Tetragonal CoMg2In2 from first principles

This crystal was built from CoIn4 (Pm-3m) by replacing 50% of the In by Mg in an ordered pattern.

Method
The geometry is from r2SCAN (our DFT code, 500 eV cutoff) under symmetry constraints. Values from the hybrid HSE06 (our DFT code), PBEsol (VASP) and the machine-learned potential PET-OMat-S follow a separate relaxation.

Computing times, on virtual CPUs of a shared AMD EPYC server
Method | k-points | One run
r2SCAN (our DFT code) | 7×7×7 | 33 s on 1 CPU
r2SCAN (VASP) | 7×7×7 | not given
PBEsol (VASP) | 7×7×7 | not given
mBEEF (VASP) | 7×7×7 | not given
LAK (VASP) | 7×7×7 | not given
HSE06 (our DFT code) | 6×6×6 | 48 s on 2 CPUs
PET-OMat-S | n/a | under 1 s on 1 CPU
One run is the wall time to compute the 5-atom cell from scratch, at fixed geometry with those k-points, plus any analysis of its bands, orbitals and charges, which differs between methods.

A machine-learned potential finds that this structure, once disturbed, distorts and gains at least 154 meV per atom. The properties listed below are for a state with no moment on Co. HSE06 tends to make a metal's bands too wide and its moments too large, so a GGA is often nearer to measurement. The density of states is a broadened average over interpolated bands, and can be 20% or more from the value at the Fermi level itself.

Properties
Property | r2SCAN | HSE06 | PBEsol | PET-OMat-S
Formation energy (eV/atom) | 0.179 | 0.223 | 0.119 | 0.119
Volume per atom (Å³) | 22.83 | 22.71 | 22.63 | 23.69
Density of states within 0.4 eV of E_F (states/eV per atom) | 0.45 | 0.37 | 0.49 | n/a

It has no band gap in r2SCAN. It has none in HSE06 either.

Stability
At 0 K, r2SCAN finds almost no stiffness against one strain. In r2SCAN it is unstable against its elements.

Structure
The crystal is tetragonal, P4/mmm (No. 123), with a = 4.885 Å, c = 4.782 Å. Its sites are Co 1a (0, 0, 0); Mg 1d (1/2, 1/2, 1/2), 1b (0, 0, 1/2); In 2f (0, 1/2, 0).